Relaxed structures: V6WGe

One point defect at a time was put into V6WGe: V vacancy (site 1 of 4); Ge-on-V antisite (site 1 of 4); Ge-on-V antisite (site 3 of 4). The perfect cell has 32 atoms. Its lattice was held, and the atoms relaxed.

V6WGe (Amm2), relaxed in r2SCAN:
{"group": "Amm2", "cell": {"a": 4.256, "b": 6.013, "c": 8.51}, "sites": [["Ge", "2b", 0.5, 0, 0.2441], ["V", "2a", 0, 0, 0.0003], ["V", "2b", 0.5, 0, 0.745], ["V", "4d", 0, 0.2333, 0.7441], ["V", "4e", 0.5, 0.247, 0.9945], ["W", "2a", 0, 0, 0.4875]]}

V6WGe (Amm2), relaxed in PBEsol:
{"group": "Amm2", "cell": {"a": 4.225, "b": 5.988, "c": 8.434}, "sites": [["Ge", "2b", 0.5, 0, 0.2439], ["V", "2a", 0, 0, 0.0008], ["V", "2b", 0.5, 0, 0.7451], ["V", "4d", 0, 0.2325, 0.7442], ["V", "4e", 0.5, 0.2468, 0.9943], ["W", "2a", 0, 0, 0.4872]]}

A neutral V vacancy (site 1 of 4) in V6WGe (Amm2), 32-atom cell, relaxed in r2SCAN:
{"group": "Cmm2", "cell": {"a": 8.512, "b": 12.027, "c": 8.51}, "sites": [["Ge", "4c", 0.25, 0.25, 0.2531], ["Ge", "4d", 0.2442, 0.5, 0.7508], ["V", "2b", 0, 0.5, 0.9968], ["V", "4c", 0.25, 0.25, 0.7574], ["V", "4d", 0.248, 0.5, 0.2558], ["V", "4e", 0, 0.1116, 0.2553], ["V", "4e", 0, 0.1295, 0.7717], ["V", "4e", 0, 0.2504, 0.4991], ["V", "4e", 0, 0.3631, 0.753], ["V", "4e", 0, 0.3828, 0.2536], ["V", "8f", 0.2448, 0.1204, 0.0036], ["V", "8f", 0.249, 0.1273, 0.5043], ["W", "2a", 0, 0, 0.5161], ["W", "2b", 0, 0.5, 0.5121], ["W", "4e", 0, 0.2508, 0.0142]]}

A neutral V vacancy (site 1 of 4) in V6WGe (Amm2), 32-atom cell, relaxed in PBEsol:
{"group": "Cmm2", "cell": {"a": 8.451, "b": 11.977, "c": 8.434}, "sites": [["Ge", "4c", 0.25, 0.25, 0.2531], ["Ge", "4d", 0.2441, 0.5, 0.7506], ["V", "2b", 0, 0.5, 0.9969], ["V", "4c", 0.25, 0.25, 0.7573], ["V", "4d", 0.2481, 0.5, 0.2559], ["V", "4e", 0, 0.1119, 0.2556], ["V", "4e", 0, 0.1294, 0.7715], ["V", "4e", 0, 0.2501, 0.4986], ["V", "4e", 0, 0.3628, 0.7531], ["V", "4e", 0, 0.3833, 0.2534], ["V", "8f", 0.2451, 0.1201, 0.0037], ["V", "8f", 0.249, 0.1274, 0.5043], ["W", "2a", 0, 0, 0.5164], ["W", "2b", 0, 0.5, 0.5125], ["W", "4e", 0, 0.2511, 0.0145]]}

A neutral Ge-on-V antisite (site 1 of 4) in V6WGe (Amm2), 32-atom cell, relaxed in r2SCAN:
{"group": "Cmm2", "cell": {"a": 8.512, "b": 12.027, "c": 8.51}, "sites": [["Ge", "2a", 0, 0, 0.0326], ["Ge", "4c", 0.25, 0.25, 0.2518], ["Ge", "4d", 0.2364, 0.5, 0.746], ["V", "2b", 0, 0.5, 0.9942], ["V", "4c", 0.25, 0.25, 0.7551], ["V", "4d", 0.2465, 0, 0.2519], ["V", "4e", 0, 0.1226, 0.2738], ["V", "4e", 0, 0.1255, 0.7662], ["V", "4e", 0, 0.2505, 0.499], ["V", "4e", 0, 0.3602, 0.7507], ["V", "4e", 0, 0.3834, 0.2516], ["V", "8f", 0.2454, 0.3772, 0.0006], ["V", "8f", 0.2491, 0.1272, 0.5027], ["W", "2a", 0, 0, 0.5161], ["W", "2b", 0, 0.5, 0.5084], ["W", "4e", 0, 0.2464, 0.0136]]}

A neutral Ge-on-V antisite (site 1 of 4) in V6WGe (Amm2), 32-atom cell, relaxed in PBEsol:
{"group": "Cmm2", "cell": {"a": 8.451, "b": 11.977, "c": 8.434}, "sites": [["Ge", "2a", 0, 0, 0.0306], ["Ge", "4c", 0.25, 0.25, 0.2519], ["Ge", "4d", 0.2371, 0.5, 0.7465], ["V", "2b", 0, 0.5, 0.9943], ["V", "4c", 0.25, 0.25, 0.7549], ["V", "4d", 0.247, 0, 0.252], ["V", "4e", 0, 0.1221, 0.2738], ["V", "4e", 0, 0.1263, 0.7654], ["V", "4e", 0, 0.2505, 0.4995], ["V", "4e", 0, 0.3602, 0.7507], ["V", "4e", 0, 0.3837, 0.2516], ["V", "8f", 0.245, 0.3771, 0.0006], ["V", "8f", 0.2492, 0.1273, 0.5029], ["W", "2a", 0, 0, 0.5163], ["W", "2b", 0, 0.5, 0.5086], ["W", "4e", 0, 0.2466, 0.0138]]}

A neutral Ge-on-V antisite (site 3 of 4) in V6WGe (Amm2), 32-atom cell, relaxed in r2SCAN:
32
Lattice="-4.256 6.0135 0 4.256 6.0135 0 0 0 -8.5101" pbc="T T T"
V 0 0.002 -8.472
V 0 1.593 -6.437
V -2.128 3.01 -6.426
V 2.128 3.01 -6.426
V 0 4.432 -6.434
Ge -2.137 6.004 -6.436
Ge 2.137 6.004 -6.436
V 0 7.584 -6.435
V 0 10.42 -6.432
W 0 6.02 -4.352
W 0 12.023 -4.378
V 0 2.99 -4.252
V -2.108 4.488 -4.288
V 2.108 4.488 -4.288
V -2.113 7.547 -4.314
V 2.113 7.547 -4.314
V 0 9.035 -4.284
V 0 1.342 -2.167
Ge -2.002 2.93 -2.181
Ge 2.002 2.93 -2.181
V 0 4.625 -2.172
V -2.093 6.049 -2.17
V 2.093 6.049 -2.17
V 0 7.48 -2.192
Ge 0 10.696 -2.153
W 0 2.996 -0.092
V -2.111 4.525 -0.068
V 2.111 4.525 -0.068
W 0 9.029 -0.093
V 0 6.015 -0.002
V -2.108 7.509 -0.043
V 2.108 7.509 -0.043

A neutral Ge-on-V antisite (site 3 of 4) in V6WGe (Amm2), 32-atom cell, relaxed in PBEsol:
32
Lattice="-4.2253 5.9883 0 4.2253 5.9883 0 0 0 -8.4343" pbc="T T T"
V 0 0.006 -8.387
V 0 5.988 -8.43
V 0 1.593 -6.382
V -2.113 2.998 -6.368
V 2.113 2.998 -6.368
V 0 4.41 -6.374
Ge -2.125 5.978 -6.381
Ge 2.125 5.978 -6.381
V 0 7.556 -6.372
V 0 10.369 -6.373
W 0 0.001 -4.346
V -2.094 4.468 -4.251
V 2.094 4.468 -4.251
W 0 5.992 -4.316
V -2.096 7.516 -4.278
V 2.096 7.516 -4.278
V 0 2.979 -4.214
V 0 8.994 -4.238
V 0 1.342 -2.15
Ge -1.999 2.922 -2.163
Ge 1.999 2.922 -2.163
V 0 4.604 -2.152
V 0 7.435 -2.169
V -2.072 6.02 -2.15
V 2.072 6.02 -2.15
Ge 0 10.66 -2.132
W 0 2.983 -0.094
V -2.096 4.507 -0.069
V 2.096 4.507 -0.069
W 0 8.988 -0.096
V -2.09 7.476 -0.043
V 2.09 7.476 -0.043
